Relaxed structures: CsMg3CdP3

In CsMg3CdP3, every Cs atom was replaced by Na, K or Rb. Each began in the structure of CsMg3CdP3, and the atoms and the lattice relaxed within its symmetry.

CsMg3CdP3 (Pmm2), relaxed in PBEsol (VASP):
{"group": "Pmm2", "cell": {"a": 4.336, "b": 4.37, "c": 10.413}, "sites": [["Cd", "1b", 0, 0.5, 0.6546], ["Cs", "1a", 0, 0, 0.9986], ["Mg", "1b", 0, 0.5, 0.3412], ["Mg", "1c", 0.5, 0, 0.3391], ["Mg", "1c", 0.5, 0, 0.6549], ["P", "1a", 0, 0, 0.4923], ["P", "1d", 0.5, 0.5, 0.2179], ["P", "1d", 0.5, 0.5, 0.7852]]}

CsMg3CdP3 (Pmm2), relaxed in mBEEF (VASP):
{"group": "Pmm2", "cell": {"a": 4.362, "b": 4.381, "c": 10.734}, "sites": [["Cd", "1b", 0, 0.5, 0.6509], ["Cs", "1a", 0, 0, 0.0006], ["Mg", "1b", 0, 0.5, 0.3449], ["Mg", "1c", 0.5, 0, 0.3435], ["Mg", "1c", 0.5, 0, 0.6495], ["P", "1a", 0, 0, 0.4906], ["P", "1d", 0.5, 0.5, 0.2297], ["P", "1d", 0.5, 0.5, 0.774]]}

CsMg3CdP3 (Pmm2), relaxed in LDA (SIESTA):
{"group": "Pmm2", "cell": {"a": 4.289, "b": 4.326, "c": 10.161}, "sites": [["Cd", "1b", 0, 0.5, 0.6575], ["Cs", "1a", 0, 0, 0.9971], ["Mg", "1b", 0, 0.5, 0.3395], ["Mg", "1c", 0.5, 0, 0.3363], ["Mg", "1c", 0.5, 0, 0.6574], ["P", "1a", 0, 0, 0.4936], ["P", "1d", 0.5, 0.5, 0.2102], ["P", "1d", 0.5, 0.5, 0.7923]]}

NaMg3CdP3 (Pmm2), unstable to distortion according to a learned potential, relaxed in r2SCAN (VASP):
{"group": "Pmm2", "cell": {"a": 4.297, "b": 4.321, "c": 9.855}, "sites": [["Cd", "1b", 0, 0.5, 0.6645], ["Mg", "1b", 0, 0.5, 0.3295], ["Mg", "1c", 0.5, 0, 0.3285], ["Mg", "1c", 0.5, 0, 0.6658], ["Na", "1a", 0, 0, 0.0005], ["P", "1a", 0, 0, 0.4903], ["P", "1d", 0.5, 0.5, 0.1987], ["P", "1d", 0.5, 0.5, 0.8058]]}

NaMg3CdP3 (Pmm2), unstable to distortion according to a learned potential, relaxed in mBEEF (VASP):
{"group": "Pmm2", "cell": {"a": 4.275, "b": 4.296, "c": 9.892}, "sites": [["Cd", "1b", 0, 0.5, 0.6632], ["Mg", "1b", 0, 0.5, 0.3294], ["Mg", "1c", 0.5, 0, 0.3289], ["Mg", "1c", 0.5, 0, 0.6648], ["Na", "1a", 0, 0, 0.0065], ["P", "1a", 0, 0, 0.4885], ["P", "1d", 0.5, 0.5, 0.1992], ["P", "1d", 0.5, 0.5, 0.8034]]}

KMg3CdP3 (Pmm2), relaxed in r2SCAN (VASP):
{"group": "Pmm2", "cell": {"a": 4.328, "b": 4.351, "c": 10.156}, "sites": [["Cd", "1b", 0, 0.5, 0.6595], ["K", "1a", 0, 0, 0.0003], ["Mg", "1b", 0, 0.5, 0.3352], ["Mg", "1c", 0.5, 0, 0.334], ["Mg", "1c", 0.5, 0, 0.6599], ["P", "1a", 0, 0, 0.4908], ["P", "1d", 0.5, 0.5, 0.21], ["P", "1d", 0.5, 0.5, 0.7941]]}

KMg3CdP3 (Pmm2), relaxed in mBEEF (VASP):
{"group": "Pmm2", "cell": {"a": 4.316, "b": 4.336, "c": 10.224}, "sites": [["Cd", "1b", 0, 0.5, 0.658], ["K", "1a", 0, 0, 0.0016], ["Mg", "1b", 0, 0.5, 0.3362], ["Mg", "1c", 0.5, 0, 0.3353], ["Mg", "1c", 0.5, 0, 0.6585], ["P", "1a", 0, 0, 0.49], ["P", "1d", 0.5, 0.5, 0.2128], ["P", "1d", 0.5, 0.5, 0.7913]]}

RbMg3CdP3 (Pmm2), relaxed in r2SCAN (VASP):
{"group": "Pmm2", "cell": {"a": 4.345, "b": 4.368, "c": 10.338}, "sites": [["Cd", "1b", 0, 0.5, 0.6566], ["Mg", "1b", 0, 0.5, 0.3385], ["Mg", "1c", 0.5, 0, 0.3372], ["Mg", "1c", 0.5, 0, 0.6568], ["P", "1a", 0, 0, 0.4911], ["P", "1d", 0.5, 0.5, 0.2165], ["P", "1d", 0.5, 0.5, 0.7875], ["Rb", "1a", 0, 0, 0.9997]]}

RbMg3CdP3 (Pmm2), relaxed in mBEEF (VASP):
{"group": "Pmm2", "cell": {"a": 4.338, "b": 4.355, "c": 10.424}, "sites": [["Cd", "1b", 0, 0.5, 0.6559], ["Mg", "1b", 0, 0.5, 0.3398], ["Mg", "1c", 0.5, 0, 0.3385], ["Mg", "1c", 0.5, 0, 0.6544], ["P", "1a", 0, 0, 0.4903], ["P", "1d", 0.5, 0.5, 0.2198], ["P", "1d", 0.5, 0.5, 0.7843], ["Rb", "1a", 0, 0, 0.0008]]}

RbMg3CdP3 (Pmm2), relaxed in LDA (SIESTA):
{"group": "Pmm2", "cell": {"a": 4.272, "b": 4.308, "c": 9.949}, "sites": [["Cd", "1b", 0, 0.5, 0.6612], ["Mg", "1b", 0, 0.5, 0.3355], ["Mg", "1c", 0.5, 0, 0.3325], ["Mg", "1c", 0.5, 0, 0.6611], ["P", "1a", 0, 0, 0.4934], ["P", "1d", 0.5, 0.5, 0.2024], ["P", "1d", 0.5, 0.5, 0.8004], ["Rb", "1a", 0, 0, 0.9972]]}

RbMg3CdP3 (Pmm2), held on the lattice of CsMg3CdP3, relaxed in PBEsol (VASP):
{"group": "Pmm2", "cell": {"a": 4.336, "b": 4.37, "c": 10.413}, "sites": [["Cd", "1b", 0, 0.5, 0.6558], ["Mg", "1b", 0, 0.5, 0.3396], ["Mg", "1c", 0.5, 0, 0.3377], ["Mg", "1c", 0.5, 0, 0.6562], ["P", "1a", 0, 0, 0.4922], ["P", "1d", 0.5, 0.5, 0.2152], ["P", "1d", 0.5, 0.5, 0.7874], ["Rb", "1a", 0, 0, 0.9998]]}

RbMg3CdP3 (Pmm2), held on the lattice of CsMg3CdP3, relaxed in r2SCAN (VASP):
{"group": "Pmm2", "cell": {"a": 4.366, "b": 4.389, "c": 10.602}, "sites": [["Cd", "1b", 0, 0.5, 0.6538], ["Mg", "1b", 0, 0.5, 0.3411], ["Mg", "1c", 0.5, 0, 0.3399], ["Mg", "1c", 0.5, 0, 0.654], ["P", "1a", 0, 0, 0.4911], ["P", "1d", 0.5, 0.5, 0.2221], ["P", "1d", 0.5, 0.5, 0.7813], ["Rb", "1a", 0, 0, 0.0005]]}

RbMg3CdP3 (Pmm2), held on the lattice of CsMg3CdP3, relaxed in mBEEF (VASP):
{"group": "Pmm2", "cell": {"a": 4.362, "b": 4.381, "c": 10.734}, "sites": [["Cd", "1b", 0, 0.5, 0.6519], ["Mg", "1b", 0, 0.5, 0.3427], ["Mg", "1c", 0.5, 0, 0.3418], ["Mg", "1c", 0.5, 0, 0.6517], ["P", "1a", 0, 0, 0.4902], ["P", "1d", 0.5, 0.5, 0.2259], ["P", "1d", 0.5, 0.5, 0.7769], ["Rb", "1a", 0, 0, 0.0027]]}
